Relaxed structures: Fe4Co3Ni9

The amount of Mo in Fe4Co3Ni9 was varied, by putting it in place of one Fe atom (next to 3 Co and 9 Ni) in cells of 48 and 16 atoms. In each cell the atoms and the lattice relaxed.

Fe4Co3Ni9 (R-3m), spin-polarized, relaxed in r2SCAN:
{"group": "R-3m", "cell": {"a": 4.962, "c": 24.473}, "sites": [["Co", "9e", 0, 0.5, 0], ["Fe", "3a", 0, 0, 0], ["Fe", "3b", 0, 0, 0.5], ["Fe", "6c", 0, 0, 0.2515], ["Ni", "9d", 0, 0.5, 0.5], ["Ni", "18h", 0.0002, 0.5001, 0.7508]]}

Fe4Co3Ni9 (R-3m), spin-polarized, relaxed in HSE06:
{"group": "R-3m", "cell": {"a": 5.004, "c": 24.866}, "sites": [["Co", "9e", 0, 0.5, 0], ["Fe", "3a", 0, 0, 0], ["Fe", "3b", 0, 0, 0.5], ["Fe", "6c", 0, 0, 0.2524], ["Ni", "9d", 0, 0.5, 0.5], ["Ni", "18h", 0.0011, 0.5006, 0.7518]]}

Mo substituting for Fe (next to 3 Co and 9 Ni) in Fe4Co3Ni9 (R-3m), 8.33% Mo, spin-polarized, relaxed in PBEsol:
48
Lattice="-7.411 4.2778 -0.0006 7.4118 4.2792 0.0013 -2.4717 -1.427 -8.0732" pbc="T T T"
Fe -4.94 2.852 -8.07
Ni -2.471 -0.005 -6.052
Ni -6.173 2.141 -6.051
Ni 1.231 2.141 -6.051
Fe -7.411 4.276 -6.093
Mo -2.471 4.278 -6.104
Ni 0.022 4.277 -6.05
Fe 2.47 4.28 -6.091
Ni -1.225 6.437 -6.05
Ni -3.718 2.119 -6.048
Ni -1.223 2.119 -6.05
Ni 3.694 2.16 -6.049
Ni -4.964 4.277 -6.048
Ni -1.236 -0.71 -4.037
Fe -2.471 1.423 -4.03
Ni 0.003 1.421 -4.036
Fe 2.468 1.428 -4.03
Ni -6.18 3.563 -4.036
Ni -3.715 3.559 -4.019
Ni -1.224 3.558 -4.02
Ni 1.238 3.563 -4.036
Ni 3.703 3.571 -4.036
Ni -2.47 5.718 -4.02
Fe 0.002 5.706 -4.031
Ni 2.467 5.702 -4.035
Ni -1.234 0.711 -2.021
Fe 0.007 2.838 -1.988
Fe -4.94 2.852 -1.989
Ni -2.468 2.855 -2.015
Ni 2.47 2.855 -2.02
Fe 4.932 2.865 -1.988
Ni -6.176 4.986 -2.021
Ni -3.702 4.992 -2.015
Ni -1.238 4.99 -2.018
Ni 1.237 4.989 -2.023
Ni 3.702 4.994 -2.02
Ni -0.002 7.133 -2.023
Co -3.702 2.143 -0.002
Co -1.232 2.134 -0.001
Co 1.236 2.133 -0.001
Co 3.703 2.145 0
Co -4.935 4.279 -0.002
Co 0.001 4.263 -0.017
Fe 2.469 4.28 -0.001
Co 4.936 4.282 -0.001
Co -1.248 6.426 -0.017
Co 1.247 6.425 -0.018
Fe 0.001 8.555 -0.001

Mo substituting for Fe (next to 3 Co and 9 Ni) in Fe4Co3Ni9 (R-3m), 8.33% Mo, spin-polarized, relaxed in r2SCAN:
48
Lattice="-7.4602 4.3105 0.0013 7.4573 4.3055 -0.0026 -2.4837 -1.4339 -8.1751" pbc="T T T"
Fe -7.458 4.31 -6.169
Mo -2.486 4.309 -6.156
Fe 2.486 4.31 -6.172
Ni -2.485 -0.004 -6.114
Ni -3.741 2.139 -6.113
Ni -1.23 2.138 -6.116
Ni -6.21 2.16 -6.112
Ni 1.239 2.157 -6.115
Ni 3.721 2.173 -6.117
Ni -4.993 4.308 -6.113
Ni 0.021 4.307 -6.116
Ni -1.235 6.482 -6.116
Ni -1.243 -0.715 -4.087
Fe -2.485 1.435 -4.082
Ni 0.004 1.432 -4.09
Fe 2.485 1.437 -4.084
Ni -6.218 3.591 -4.086
Ni -3.739 3.586 -4.068
Ni -1.232 3.584 -4.069
Ni 1.245 3.588 -4.089
Ni 3.727 3.594 -4.091
Fe 0.001 5.746 -4.083
Ni 2.483 5.743 -4.088
Ni -2.488 5.759 -4.069
Ni -1.241 0.718 -2.062
Ni -2.485 2.876 -2.056
Ni 2.486 2.874 -2.063
Ni -6.217 5.025 -2.061
Ni -3.727 5.028 -2.056
Ni -1.246 5.026 -2.059
Ni 1.242 5.024 -2.065
Ni 3.725 5.027 -2.064
Ni -0.004 7.182 -2.065
Fe -4.973 2.874 -2.008
Fe 0.009 2.857 -2.01
Fe 4.964 2.886 -2.012
Co -1.24 2.148 0
Co 1.245 2.144 -0.001
Co -3.726 2.161 0
Co 3.725 2.159 -0.002
Co -4.967 4.31 0
Fe -2.484 4.311 -0.003
Co -0.002 4.292 -0.023
Fe 2.48 4.31 -0.007
Co 4.964 4.313 -0.002
Co -1.259 6.47 -0.023
Co 1.25 6.467 -0.023
Fe -0.003 8.61 -0.007

Mo substituting for Fe (next to 3 Co and 9 Ni) in Fe4Co3Ni9 (R-3m), 25% Mo, spin-polarized, relaxed in PBEsol:
{"group": "R3m", "cell": {"a": 4.967, "c": 24.323}, "sites": [["Co", "9b", 0.1681, 0.3361, 0.3342], ["Fe", "3a", 0, 0, 0.0002], ["Fe", "3a", 0, 0, 0.4991], ["Fe", "3a", 0, 0, 0.749], ["Mo", "3a", 0, 0, 0.2523], ["Ni", "9b", 0.0003, 0.5001, 0.2496], ["Ni", "9b", 0.0007, 0.5003, 0.75], ["Ni", "9b", 0.0011, 0.5006, 0.4993]]}

Mo substituting for Fe (next to 3 Co and 9 Ni) in Fe4Co3Ni9 (R-3m), 25% Mo, spin-polarized, relaxed in r2SCAN:
{"group": "R3m", "cell": {"a": 4.997, "c": 24.597}, "sites": [["Co", "9b", 0.1678, 0.3356, 0.334], ["Fe", "3a", 0, 0, 0.0006], ["Fe", "3a", 0, 0, 0.4992], ["Fe", "3a", 0, 0, 0.7488], ["Mo", "3a", 0, 0, 0.2517], ["Ni", "9b", 0.0008, 0.5004, 0.7506], ["Ni", "9b", 0.001, 0.5005, 0.4994], ["Ni", "9b", 0.1676, 0.3351, 0.5826]]}

Mo substituting for Fe (next to 3 Co and 9 Ni) in Fe4Co3Ni9 (R-3m), 25% Mo, spin-polarized, relaxed in HSE06 (doubtful):
{"group": "R3m", "cell": {"a": 5.024, "c": 25.079}, "sites": [["Co", "9b", 0.1669, 0.3339, 0.3326], ["Fe", "3a", 0, 0, 0.2515], ["Fe", "3a", 0, 0, 0.5004], ["Fe", "3a", 0, 0, 0.9998], ["Mo", "3a", 0, 0, 0.7494], ["Ni", "9b", 0.0032, 0.5016, 0.7514], ["Ni", "9b", 0.1671, 0.3341, 0.8338], ["Ni", "9b", 0.1671, 0.3342, 0.5818]]}
